Relaxed structures: ZrTiSi2

Superlattices of ZrTiSi2 and ZrTiGe2 were built with (100) interfaces. Each has n planes of Si and then n of Ge, and n was varied. Indices refer to the conventional cell of the ordered crystal (Pmn21). Each stands free: its atoms and lattice relaxed, so the two kinds of layer share one in-plane lattice. The two pure crystals are given unstrained, in the same structure.

ZrTiSiGe (Pm), 1 + 1 superlattice, relaxed in PBE (VASP):
{"group": "Pm", "cell": {"a": 5.245, "b": 3.785, "c": 6.841, "beta": 90.05}, "sites": [["Ge", "1a", 0.6482, 0, 0.7195], ["Ge", "1a", 0.8511, 0, 0.1894], ["Si", "1b", 0.1488, 0.5, 0.2818], ["Si", "1b", 0.3503, 0.5, 0.8116], ["Ti", "1a", 0.3663, 0, 0.0734], ["Ti", "1b", 0.8773, 0.5, 0.9255], ["Zr", "1a", 0.132, 0, 0.5743], ["Zr", "1b", 0.6261, 0.5, 0.4246]]}
